Tetragonal Sc2ZrTiCu8 from first principles

Sc2ZrTiCu8 was built from ScZrCu4 (P4/mmm) by replacing 50% of the Zr by Ti in an ordered pattern.

PBEsol: plane-wave DFT (VASP), gave the structure
MACE-MPA-0: machine-learned potential, relaxed for itself
r2SCAN: meta-GGA DFT (VASP), at the PBEsol geometry

Computing times, on virtual CPUs of a shared Intel Xeon server
Method | k-points | One run
PBEsol (VASP) | 7×7×7 | not given
r2SCAN (VASP) | 7×7×7 | not given
MACE-MPA-0 | n/a | under 1 s on 1 CPU
PBEsol+DMFT (w2dynamics) | 8×8×8 | 7.2 min on 16 CPUs
One run is the wall time to compute the 12-atom cell from scratch, at fixed geometry with those k-points, plus any analysis of its bands, orbitals and charges, which differs between methods. DMFT's k-points and times are for primitive cells, which can have fewer atoms, and one run covers its bands and all the iterations of its loop.

The density of states is a broadened average over interpolated bands, and can be 20% or more from the value at the Fermi level itself. The spins were started parallel, and another order may lie lower.

Tetragonal, I4/mmm (No. 139), with a = 4.566 Å, c = 16.433 Å
Sc 4d (0, 1/2, 1/4)
Cu 8g (0, 1/2, 0.0861), 4e (0, 0, 0.3415), 4e (0, 0, 0.1634)
Ti 2b (0, 0, 1/2)
Zr 2a (0, 0, 0)

Property | Method and value
Formation energy (eV/atom) | PBEsol gives −0.181, MACE-MPA-0 gives −0.182
Spin moment per atom (μB) | PBEsol gives 0.05, r2SCAN gives 0.08
Volume per atom (Å³) | PBEsol gives 14.27, MACE-MPA-0 gives 14.86
Bulk modulus (GPa) | MACE-MPA-0 gives 109
Density of states within 0.4 eV of E_F (states/eV per atom) | PBEsol gives 0.44, r2SCAN gives 0.34

It has no band gap in PBEsol. Dynamical mean-field theory (PBEsol+DMFT in w2dynamics; U = 3.7 eV and J = 0.57 eV on Ti d) describes the paramagnet at 600 K. Such results depend on U and J. The paramagnet is a metal whose quasiparticles are damped, so its mass enhancement is rough. It has a mass enhancement of 1.3 and no large unscreened d moment.

At 0 K, MACE-MPA-0 finds no imaginary vibration in a supercell of 48 atoms. Its PBEsol energy of mixing from ScZrCu4 and ScTiCu4 in the P4/mmm structure is +4 meV/atom.